Crystal record: CrNiAs (Pmm2)

This crystal was modelled from MnCoAs (Pmm2; itself made from Fe2As by substitution) by replacing Co by Ni, then replacing Mn by Cr.

PBEsol: plane-wave DFT (VASP), gave the structure
PET-OMat-S: machine-learned potential, relaxed for itself
MS2: meta-GGA DFT (VASP), at the PBEsol geometry

Computing times, on virtual CPUs of a shared server
Method | k-points | One run
PBEsol (VASP) | 10×10×6 | 2.8 min on 8 CPUs
MS2 (VASP) | 10×10×6 | 11 min on 12 CPUs
PET-OMat-S | n/a | under 1 s on 1 CPU
One run is the wall time to compute the 6-atom cell from scratch, at fixed geometry with those k-points, plus any analysis of its bands, orbitals and charges, which differs between methods.

The density of states is a broadened average over interpolated bands, and can be 20% or more from the value at the Fermi level itself. The spins were started parallel, and another order may lie lower.

Formation energy (eV/atom): PBEsol gives −0.102, PET-OMat-S gives −0.078
Spin moment per atom (μB): PBEsol gives 0.72, MS2 gives 0.94
Volume per atom (Å³): PBEsol gives 12.94, PET-OMat-S gives 13.53
Bulk modulus (GPa): PET-OMat-S gives 96
Density of states within 0.4 eV of E_F (states/eV per atom): PBEsol gives 0.92, MS2 gives 0.62

It has no band gap in PBEsol, and the states at the Fermi level are mainly Cr d and Ni d.

At 0 K, PET-OMat-S finds no imaginary vibration in a supercell of 48 atoms.

The crystal is orthorhombic, Pmm2 (No. 25), with a = 3.568 Å, b = 3.598 Å, c = 6.046 Å. Its sites are Cr 1b (0, 1/2, 0.652), 1d (1/2, 1/2, 0.002); Ni 1c (1/2, 0, 0.350), 1a (0, 0, 0.000); As 1c (1/2, 0, 0.733), 1b (0, 1/2, 0.263).